Relaxed structures: Fe6CoPt2Ni3

In Fe6CoPt2Ni3, every Pt atom was replaced by Mn or Pd. Each began in the structure of Fe6CoPt2Ni3, and the atoms and the lattice relaxed within its symmetry.

Fe6CoMn2Ni3 (P4mm), held on the lattice of Fe6CoPt2Ni3, spin-polarized, relaxed in PBEsol (VASP) (doubtful):
{"group": "P4mm", "cell": {"a": 2.609, "c": 20.757}, "sites": [["Co", "1b", 0.5, 0.5, 0.0841], ["Fe", "1a", 0, 0, 0.0042], ["Fe", "1a", 0, 0, 0.1637], ["Fe", "1a", 0, 0, 0.3301], ["Fe", "1a", 0, 0, 0.4962], ["Fe", "1a", 0, 0, 0.6676], ["Fe", "1a", 0, 0, 0.8384], ["Mn", "1b", 0.5, 0.5, 0.5856], ["Mn", "1b", 0.5, 0.5, 0.7491], ["Ni", "1b", 0.5, 0.5, 0.2464], ["Ni", "1b", 0.5, 0.5, 0.4138], ["Ni", "1b", 0.5, 0.5, 0.9208]]}
